Relaxed structures: BaAg3In

In BaAg3In, every Ag atom was replaced by Cu, Zn or Au. Each began in the structure of BaAg3In, and the atoms and the lattice relaxed within its symmetry.

BaAg3In (I4mm), relaxed in vdW-DF3-opt2 (Quantum ESPRESSO):
{"group": "I4mm", "cell": {"a": 5.054, "c": 10.151}, "sites": [["Ag", "2a", 0, 0, 0.3652], ["Ag", "4b", 0, 0.5, 0.2489], ["Ba", "2a", 0, 0, 0.0004], ["In", "2a", 0, 0, 0.6343]]}

BaAg3In (I4mm), relaxed in rev-vdW-DF2 (VASP):
{"group": "I4mm", "cell": {"a": 5.057, "c": 10.157}, "sites": [["Ag", "2a", 0, 0, 0.3645], ["Ag", "4b", 0, 0.5, 0.2494], ["Ba", "2a", 0, 0, 0.0004], ["In", "2a", 0, 0, 0.6341]]}

BaAg3In (I4mm), relaxed in r2SCAN+SOC (our DFT code):
{"group": "I4mm", "cell": {"a": 5.063, "c": 10.2}, "sites": [["Ag", "2a", 0, 0, 0.3654], ["Ag", "4b", 0, 0.5, 0.2481], ["Ba", "2a", 0, 0, 0.0003], ["In", "2a", 0, 0, 0.6357]]}

BaAg3In (I4mm), relaxed in HSE06 (our DFT code):
{"group": "I4mm", "cell": {"a": 5.141, "c": 10.175}, "sites": [["Ag", "2a", 0, 0, 0.3653], ["Ag", "4b", 0, 0.5, 0.2465], ["Ba", "2a", 0, 0, 0.0008], ["In", "2a", 0, 0, 0.6386]]}

BaAg3In (I4mm), relaxed in LDA (SIESTA):
{"group": "I4mm", "cell": {"a": 4.932, "c": 9.984}, "sites": [["Ag", "2a", 0, 0, 0.3632], ["Ag", "4b", 0, 0.5, 0.2508], ["Ba", "2a", 0, 0, 0], ["In", "2a", 0, 0, 0.6328]]}

BaCu3In (I4mm), unstable to distortion according to a learned potential, relaxed in vdW-DF3-opt2 (Quantum ESPRESSO):
{"group": "I4mm", "cell": {"a": 4.684, "c": 9.595}, "sites": [["Ba", "2a", 0, 0, 0.9998], ["Cu", "2a", 0, 0, 0.3492], ["Cu", "4b", 0, 0.5, 0.2593], ["In", "2a", 0, 0, 0.63]]}

BaCu3In (I4mm), unstable to distortion according to a learned potential, relaxed in r2SCAN+SOC (our DFT code):
{"group": "I4mm", "cell": {"a": 4.699, "c": 9.69}, "sites": [["Ba", "2a", 0, 0, 0.9996], ["Cu", "2a", 0, 0, 0.3492], ["Cu", "4b", 0, 0.5, 0.258], ["In", "2a", 0, 0, 0.6328]]}

BaCu3In (I4mm), unstable to distortion according to a learned potential, relaxed in HSE06 (our DFT code):
{"group": "I4mm", "cell": {"a": 4.8, "c": 9.662}, "sites": [["Ba", "2a", 0, 0, 0.0012], ["Cu", "2a", 0, 0, 0.3508], ["Cu", "4b", 0, 0.5, 0.2551], ["In", "2a", 0, 0, 0.6355]]}

BaCu3In (I4mm), unstable to distortion according to a learned potential, relaxed in LDA (SIESTA):
{"group": "I4mm", "cell": {"a": 4.579, "c": 9.461}, "sites": [["Ba", "2a", 0, 0, 0.9991], ["Cu", "2a", 0, 0, 0.3474], ["Cu", "4b", 0, 0.5, 0.2611], ["In", "2a", 0, 0, 0.6289]]}

BaZn3In (I4mm), relaxed in vdW-DF3-opt2 (Quantum ESPRESSO):
{"group": "I4mm", "cell": {"a": 4.679, "c": 10.735}, "sites": [["Ba", "2a", 0, 0, 0.998], ["In", "2a", 0, 0, 0.6207], ["Zn", "2a", 0, 0, 0.3647], ["Zn", "4b", 0, 0.5, 0.2571]]}

BaZn3In (I4mm), relaxed in r2SCAN+SOC (our DFT code):
{"group": "I4mm", "cell": {"a": 4.666, "c": 10.961}, "sites": [["Ba", "2a", 0, 0, 0.9971], ["In", "2a", 0, 0, 0.623], ["Zn", "2a", 0, 0, 0.3648], ["Zn", "4b", 0, 0.5, 0.2564]]}

BaZn3In (I4mm), relaxed in HSE06 (our DFT code):
{"group": "I4mm", "cell": {"a": 4.715, "c": 11.103}, "sites": [["Ba", "2a", 0, 0, 0.9974], ["In", "2a", 0, 0, 0.622], ["Zn", "2a", 0, 0, 0.3684], ["Zn", "4b", 0, 0.5, 0.2549]]}

BaZn3In (I4mm), relaxed in LDA (SIESTA):
{"group": "I4mm", "cell": {"a": 4.492, "c": 10.761}, "sites": [["Ba", "2a", 0, 0, 0.9977], ["In", "2a", 0, 0, 0.6192], ["Zn", "2a", 0, 0, 0.3639], ["Zn", "4b", 0, 0.5, 0.2584]]}

BaAu3In (I4mm), unstable to distortion according to a learned potential, relaxed in PBEsol (our DFT code):
{"group": "I4mm", "cell": {"a": 4.995, "c": 9.945}, "sites": [["Au", "2a", 0, 0, 0.367], ["Au", "4b", 0, 0.5, 0.2485], ["Ba", "2a", 0, 0, 0.9991], ["In", "2a", 0, 0, 0.6346]]}

BaAu3In (I4mm), unstable to distortion according to a learned potential, relaxed in vdW-DF3-opt2 (Quantum ESPRESSO):
{"group": "I4mm", "cell": {"a": 5.061, "c": 9.968}, "sites": [["Au", "2a", 0, 0, 0.3681], ["Au", "4b", 0, 0.5, 0.2468], ["Ba", "2a", 0, 0, 0.0001], ["In", "2a", 0, 0, 0.6359]]}

BaAu3In (I4mm), unstable to distortion according to a learned potential, relaxed in rev-vdW-DF2 (VASP):
{"group": "I4mm", "cell": {"a": 5.069, "c": 9.964}, "sites": [["Au", "2a", 0, 0, 0.3672], ["Au", "4b", 0, 0.5, 0.2473], ["Ba", "2a", 0, 0, 0.0003], ["In", "2a", 0, 0, 0.6357]]}

BaAu3In (I4mm), unstable to distortion according to a learned potential, relaxed in r2SCAN+SOC (our DFT code):
{"group": "I4mm", "cell": {"a": 5.029, "c": 10.049}, "sites": [["Au", "2a", 0, 0, 0.3687], ["Au", "4b", 0, 0.5, 0.2473], ["Ba", "2a", 0, 0, 0.9992], ["In", "2a", 0, 0, 0.6352]]}

BaAu3In (I4mm), unstable to distortion according to a learned potential, relaxed in HSE06 (our DFT code):
{"group": "I4mm", "cell": {"a": 5.094, "c": 9.996}, "sites": [["Au", "2a", 0, 0, 0.368], ["Au", "4b", 0, 0.5, 0.2459], ["Ba", "2a", 0, 0, 0.0001], ["In", "2a", 0, 0, 0.6377]]}

BaAu3In (I4mm), unstable to distortion according to a learned potential, relaxed in LDA (SIESTA):
{"group": "I4mm", "cell": {"a": 4.918, "c": 9.982}, "sites": [["Au", "2a", 0, 0, 0.3684], ["Au", "4b", 0, 0.5, 0.2494], ["Ba", "2a", 0, 0, 0.9981], ["In", "2a", 0, 0, 0.6326]]}

BaCu3In (I4mm), held on the lattice of BaAg3In, relaxed in r2SCAN (our DFT code):
{"group": "I4mm", "cell": {"a": 5.071, "c": 10.184}, "sites": [["Ba", "2a", 0, 0, 0.0058], ["Cu", "2a", 0, 0, 0.3339], ["Cu", "4b", 0, 0.5, 0.2546], ["In", "2a", 0, 0, 0.6486]]}

BaCu3In (I4mm), held on the lattice of BaAg3In, relaxed in PBEsol (our DFT code):
{"group": "I4mm", "cell": {"a": 4.998, "c": 10.077}, "sites": [["Ba", "2a", 0, 0, 0.0047], ["Cu", "2a", 0, 0, 0.3351], ["Cu", "4b", 0, 0.5, 0.2567], ["In", "2a", 0, 0, 0.6445]]}

BaCu3In (I4mm), held on the lattice of BaAg3In, relaxed in vdW-DF3-opt2 (Quantum ESPRESSO):
{"group": "I4mm", "cell": {"a": 5.054, "c": 10.151}, "sites": [["Ba", "2a", 0, 0, 0.0042], ["Cu", "2a", 0, 0, 0.3393], ["Cu", "4b", 0, 0.5, 0.2565], ["In", "2a", 0, 0, 0.6412]]}

BaCu3In (I4mm), held on the lattice of BaAg3In, relaxed in r2SCAN+SOC (our DFT code):
{"group": "I4mm", "cell": {"a": 5.063, "c": 10.2}, "sites": [["Ba", "2a", 0, 0, 0.0059], ["Cu", "2a", 0, 0, 0.3334], ["Cu", "4b", 0, 0.5, 0.2547], ["In", "2a", 0, 0, 0.6491]]}

BaCu3In (I4mm), held on the lattice of BaAg3In, relaxed in HSE06 (our DFT code):
{"group": "I4mm", "cell": {"a": 5.141, "c": 10.174}, "sites": [["Ba", "2a", 0, 0, 0.0049], ["Cu", "2a", 0, 0, 0.3492], ["Cu", "4b", 0, 0.5, 0.2493], ["In", "2a", 0, 0, 0.645]]}

BaCu3In (I4mm), held on the lattice of BaAg3In, relaxed in LDA (SIESTA):
{"group": "I4mm", "cell": {"a": 4.932, "c": 9.987}, "sites": [["Ba", "2a", 0, 0, 0.002], ["Cu", "2a", 0, 0, 0.3364], ["Cu", "4b", 0, 0.5, 0.2587], ["In", "2a", 0, 0, 0.6419]]}
